Relaxed structures: Cs2KMoBrF5

Biaxial strain was applied to Cs2KMoBrF5 in the (001) plane. Positive strain is tensile. Indices refer to the conventional cell of the ordered crystal (I4mm). The atoms and the rest of the lattice relaxed, so that the only stress is the imposed one.

Cs2KMoBrF5 (I4mm), spin-polarized, relaxed in GAM (VASP):
{"group": "I4mm", "cell": {"a": 6.764, "c": 10.93}, "sites": [["Br", "2a", 0, 0, 0.7167], ["Cs", "4b", 0, 0.5, 0.2998], ["F", "2a", 0, 0, 0.2825], ["F", "8c", 0.2191, 0.2191, 0.473], ["K", "2a", 0, 0, 0.0342], ["Mo", "2a", 0, 0, 0.4751]]}

Cs2KMoBrF5 (I4mm), spin-polarized, relaxed in r2SCAN+D3(BJ)-ATM (our DFT code):
{"group": "I4mm", "cell": {"a": 6.65, "c": 10.523}, "sites": [["Br", "2a", 0, 0, 0.2771], ["Cs", "4b", 0, 0.5, 0.2054], ["F", "2a", 0, 0, 0.7191], ["F", "8c", 0.2196, 0.2196, 0.5255], ["K", "2a", 0, 0, 0.9677], ["Mo", "2a", 0, 0, 0.5235]]}

Cs2KMoBrF5 (I4mm), -3% biaxial strain in the (001) plane, spin-polarized, relaxed in HSE06 (our DFT code):
{"group": "I4mm", "cell": {"a": 6.503, "c": 11.719}, "sites": [["Br", "2a", 0, 0, 0.6947], ["Cs", "4b", 0, 0.5, 0.3081], ["F", "2a", 0, 0, 0.2955], ["F", "8c", 0.2234, 0.2234, 0.4691], ["K", "2a", 0, 0, 0.0449], ["Mo", "2a", 0, 0, 0.4722]]}

Cs2KMoBrF5 (I4mm), -3% biaxial strain in the (001) plane, spin-polarized, relaxed in PBEsol (our DFT code):
{"group": "I4mm", "cell": {"a": 6.409, "c": 11.502}, "sites": [["Br", "2a", 0, 0, 0.696], ["Cs", "4b", 0, 0.5, 0.308], ["F", "2a", 0, 0, 0.2924], ["F", "8c", 0.2261, 0.2261, 0.4693], ["K", "2a", 0, 0, 0.0459], ["Mo", "2a", 0, 0, 0.4724]]}

Cs2KMoBrF5 (I4mm), -3% biaxial strain in the (001) plane, spin-polarized, relaxed in r2SCAN (our DFT code):
{"group": "I4mm", "cell": {"a": 6.478, "c": 11.31}, "sites": [["Br", "2a", 0, 0, 0.7033], ["Cs", "4b", 0, 0.5, 0.3036], ["F", "2a", 0, 0, 0.2899], ["F", "8c", 0.2248, 0.2248, 0.4709], ["K", "2a", 0, 0, 0.0424], ["Mo", "2a", 0, 0, 0.4734]]}

Cs2KMoBrF5 (I4mm), -3% biaxial strain in the (001) plane, spin-polarized, relaxed in GAM (VASP):
{"group": "I4mm", "cell": {"a": 6.561, "c": 11.711}, "sites": [["Br", "2a", 0, 0, 0.302], ["Cs", "4b", 0, 0.5, 0.1939], ["F", "2a", 0, 0, 0.7083], ["F", "8c", 0.2251, 0.2251, 0.5298], ["K", "2a", 0, 0, 0.9553], ["Mo", "2a", 0, 0, 0.5271]]}

Cs2KMoBrF5 (I4mm), -3% biaxial strain in the (001) plane, spin-polarized, relaxed in r2SCAN+D3(BJ)-ATM (our DFT code):
{"group": "I4mm", "cell": {"a": 6.45, "c": 11.123}, "sites": [["Br", "2a", 0, 0, 0.2931], ["Cs", "4b", 0, 0.5, 0.1992], ["F", "2a", 0, 0, 0.7122], ["F", "8c", 0.2255, 0.2255, 0.5282], ["K", "2a", 0, 0, 0.9578], ["Mo", "2a", 0, 0, 0.5258]]}

Cs2KMoBrF5 (I4mm), -1.5% biaxial strain in the (001) plane, spin-polarized, relaxed in HSE06 (our DFT code):
{"group": "I4mm", "cell": {"a": 6.603, "c": 11.224}, "sites": [["Br", "2a", 0, 0, 0.7065], ["Cs", "4b", 0, 0.5, 0.3043], ["F", "2a", 0, 0, 0.2899], ["F", "8c", 0.2202, 0.2202, 0.4712], ["K", "2a", 0, 0, 0.0365], ["Mo", "2a", 0, 0, 0.4738]]}

Cs2KMoBrF5 (I4mm), -1.5% biaxial strain in the (001) plane, spin-polarized, relaxed in PBEsol (our DFT code):
{"group": "I4mm", "cell": {"a": 6.508, "c": 10.984}, "sites": [["Br", "2a", 0, 0, 0.2917], ["Cs", "4b", 0, 0.5, 0.196], ["F", "2a", 0, 0, 0.7135], ["F", "8c", 0.2229, 0.2229, 0.5286], ["K", "2a", 0, 0, 0.9626], ["Mo", "2a", 0, 0, 0.5259]]}

Cs2KMoBrF5 (I4mm), -1.5% biaxial strain in the (001) plane, spin-polarized, relaxed in r2SCAN (our DFT code):
{"group": "I4mm", "cell": {"a": 6.579, "c": 10.832}, "sites": [["Br", "2a", 0, 0, 0.7155], ["Cs", "4b", 0, 0.5, 0.2987], ["F", "2a", 0, 0, 0.2845], ["F", "8c", 0.2217, 0.2217, 0.4732], ["K", "2a", 0, 0, 0.0346], ["Mo", "2a", 0, 0, 0.4753]]}

Cs2KMoBrF5 (I4mm), -1.5% biaxial strain in the (001) plane, spin-polarized, relaxed in GAM (VASP):
{"group": "I4mm", "cell": {"a": 6.663, "c": 11.233}, "sites": [["Br", "2a", 0, 0, 0.7091], ["Cs", "4b", 0, 0.5, 0.3021], ["F", "2a", 0, 0, 0.2863], ["F", "8c", 0.2221, 0.2221, 0.472], ["K", "2a", 0, 0, 0.0379], ["Mo", "2a", 0, 0, 0.4744]]}

Cs2KMoBrF5 (I4mm), -1.5% biaxial strain in the (001) plane, spin-polarized, relaxed in r2SCAN+D3(BJ)-ATM (our DFT code):
{"group": "I4mm", "cell": {"a": 6.55, "c": 10.696}, "sites": [["Br", "2a", 0, 0, 0.2816], ["Cs", "4b", 0, 0.5, 0.2044], ["F", "2a", 0, 0, 0.7168], ["F", "8c", 0.2224, 0.2224, 0.5259], ["K", "2a", 0, 0, 0.9657], ["Mo", "2a", 0, 0, 0.5239]]}

Cs2KMoBrF5 (I4mm), +1.5% biaxial strain in the (001) plane, spin-polarized, relaxed in HSE06 (our DFT code):
{"group": "I4mm", "cell": {"a": 6.805, "c": 10.698}, "sites": [["Br", "2a", 0, 0, 0.719], ["Cs", "4b", 0, 0.5, 0.3018], ["F", "2a", 0, 0, 0.2824], ["F", "8c", 0.2143, 0.2143, 0.4721], ["K", "2a", 0, 0, 0.032], ["Mo", "2a", 0, 0, 0.4744]]}

Cs2KMoBrF5 (I4mm), +1.5% biaxial strain in the (001) plane, spin-polarized, relaxed in PBEsol (our DFT code):
{"group": "I4mm", "cell": {"a": 6.706, "c": 10.52}, "sites": [["Br", "2a", 0, 0, 0.7199], ["Cs", "4b", 0, 0.5, 0.3022], ["F", "2a", 0, 0, 0.2801], ["F", "8c", 0.217, 0.217, 0.4723], ["K", "2a", 0, 0, 0.0313], ["Mo", "2a", 0, 0, 0.4749]]}

Cs2KMoBrF5 (I4mm), +1.5% biaxial strain in the (001) plane, spin-polarized, relaxed in r2SCAN (our DFT code):
{"group": "I4mm", "cell": {"a": 6.779, "c": 10.509}, "sites": [["Br", "2a", 0, 0, 0.7237], ["Cs", "4b", 0, 0.5, 0.298], ["F", "2a", 0, 0, 0.2799], ["F", "8c", 0.216, 0.216, 0.4734], ["K", "2a", 0, 0, 0.0313], ["Mo", "2a", 0, 0, 0.4756]]}

Cs2KMoBrF5 (I4mm), +1.5% biaxial strain in the (001) plane, spin-polarized, relaxed in GAM (VASP):
{"group": "I4mm", "cell": {"a": 6.866, "c": 10.76}, "sites": [["Br", "2a", 0, 0, 0.2792], ["Cs", "4b", 0, 0.5, 0.2003], ["F", "2a", 0, 0, 0.72], ["F", "8c", 0.2163, 0.2163, 0.527], ["K", "2a", 0, 0, 0.9672], ["Mo", "2a", 0, 0, 0.525]]}

Cs2KMoBrF5 (I4mm), +1.5% biaxial strain in the (001) plane, spin-polarized, relaxed in r2SCAN+D3(BJ)-ATM (our DFT code):
{"group": "I4mm", "cell": {"a": 6.75, "c": 10.425}, "sites": [["Br", "2a", 0, 0, 0.2747], ["Cs", "4b", 0, 0.5, 0.2046], ["F", "2a", 0, 0, 0.7208], ["F", "8c", 0.2168, 0.2168, 0.5258], ["K", "2a", 0, 0, 0.9685], ["Mo", "2a", 0, 0, 0.5237]]}

Cs2KMoBrF5 (I4mm), +3% biaxial strain in the (001) plane, spin-polarized, relaxed in HSE06 (our DFT code):
{"group": "I4mm", "cell": {"a": 6.905, "c": 10.584}, "sites": [["Br", "2a", 0, 0, 0.7216], ["Cs", "4b", 0, 0.5, 0.3031], ["F", "2a", 0, 0, 0.2802], ["F", "8c", 0.2114, 0.2114, 0.4716], ["K", "2a", 0, 0, 0.0317], ["Mo", "2a", 0, 0, 0.474]]}

Cs2KMoBrF5 (I4mm), +3% biaxial strain in the (001) plane, spin-polarized, relaxed in PBEsol (our DFT code):
{"group": "I4mm", "cell": {"a": 6.805, "c": 10.421}, "sites": [["Br", "2a", 0, 0, 0.2778], ["Cs", "4b", 0, 0.5, 0.1962], ["F", "2a", 0, 0, 0.7217], ["F", "8c", 0.2142, 0.2142, 0.5283], ["K", "2a", 0, 0, 0.9695], ["Mo", "2a", 0, 0, 0.5254]]}

Cs2KMoBrF5 (I4mm), +3% biaxial strain in the (001) plane, spin-polarized, relaxed in r2SCAN (our DFT code):
{"group": "I4mm", "cell": {"a": 6.879, "c": 10.437}, "sites": [["Br", "2a", 0, 0, 0.7253], ["Cs", "4b", 0, 0.5, 0.2998], ["F", "2a", 0, 0, 0.2784], ["F", "8c", 0.2131, 0.2131, 0.4726], ["K", "2a", 0, 0, 0.0311], ["Mo", "2a", 0, 0, 0.4751]]}

Cs2KMoBrF5 (I4mm), +3% biaxial strain in the (001) plane, spin-polarized, relaxed in GAM (VASP):
{"group": "I4mm", "cell": {"a": 6.967, "c": 10.655}, "sites": [["Br", "2a", 0, 0, 0.7233], ["Cs", "4b", 0, 0.5, 0.3011], ["F", "2a", 0, 0, 0.2781], ["F", "8c", 0.2134, 0.2134, 0.4724], ["K", "2a", 0, 0, 0.0322], ["Mo", "2a", 0, 0, 0.4747]]}

Cs2KMoBrF5 (I4mm), +3% biaxial strain in the (001) plane, spin-polarized, relaxed in r2SCAN+D3(BJ)-ATM (our DFT code):
{"group": "I4mm", "cell": {"a": 6.849, "c": 10.361}, "sites": [["Br", "2a", 0, 0, 0.2732], ["Cs", "4b", 0, 0.5, 0.2027], ["F", "2a", 0, 0, 0.7222], ["F", "8c", 0.214, 0.214, 0.5265], ["K", "2a", 0, 0, 0.9689], ["Mo", "2a", 0, 0, 0.5242]]}

Cs2KMoBrF5 (I4mm), +3% biaxial strain in the (001) plane, other dimensions held, spin-polarized, relaxed in HSE06 (our DFT code):
{"group": "I4mm", "cell": {"a": 6.905, "c": 10.886}, "sites": [["Br", "2a", 0, 0, 0.7154], ["Cs", "4b", 0, 0.5, 0.3075], ["F", "2a", 0, 0, 0.284], ["F", "8c", 0.2116, 0.2116, 0.4701], ["K", "2a", 0, 0, 0.0322], ["Mo", "2a", 0, 0, 0.4728]]}

Cs2KMoBrF5 (I4mm), +3% biaxial strain in the (001) plane, other dimensions held, spin-polarized, relaxed in PBEsol (our DFT code):
{"group": "I4mm", "cell": {"a": 6.805, "c": 10.679}, "sites": [["Br", "2a", 0, 0, 0.2833], ["Cs", "4b", 0, 0.5, 0.1923], ["F", "2a", 0, 0, 0.7186], ["F", "8c", 0.2143, 0.2143, 0.5296], ["K", "2a", 0, 0, 0.9686], ["Mo", "2a", 0, 0, 0.5265]]}

Cs2KMoBrF5 (I4mm), +3% biaxial strain in the (001) plane, other dimensions held, spin-polarized, relaxed in r2SCAN (our DFT code):
{"group": "I4mm", "cell": {"a": 6.879, "c": 10.626}, "sites": [["Br", "2a", 0, 0, 0.7215], ["Cs", "4b", 0, 0.5, 0.3032], ["F", "2a", 0, 0, 0.2805], ["F", "8c", 0.2132, 0.2132, 0.4716], ["K", "2a", 0, 0, 0.0312], ["Mo", "2a", 0, 0, 0.4742]]}

Cs2KMoBrF5 (I4mm), +3% biaxial strain in the (001) plane, other dimensions held, spin-polarized, relaxed in GAM (VASP):
{"group": "I4mm", "cell": {"a": 6.967, "c": 10.929}, "sites": [["Br", "2a", 0, 0, 0.7179], ["Cs", "4b", 0, 0.5, 0.3054], ["F", "2a", 0, 0, 0.2811], ["F", "8c", 0.2135, 0.2135, 0.4709], ["K", "2a", 0, 0, 0.0332], ["Mo", "2a", 0, 0, 0.4734]]}

Cs2KMoBrF5 (I4mm), +3% biaxial strain in the (001) plane, other dimensions held, spin-polarized, relaxed in r2SCAN+D3(BJ)-ATM (our DFT code):
{"group": "I4mm", "cell": {"a": 6.849, "c": 10.521}, "sites": [["Br", "2a", 0, 0, 0.2764], ["Cs", "4b", 0, 0.5, 0.1997], ["F", "2a", 0, 0, 0.7205], ["F", "8c", 0.214, 0.214, 0.5275], ["K", "2a", 0, 0, 0.9688], ["Mo", "2a", 0, 0, 0.525]]}
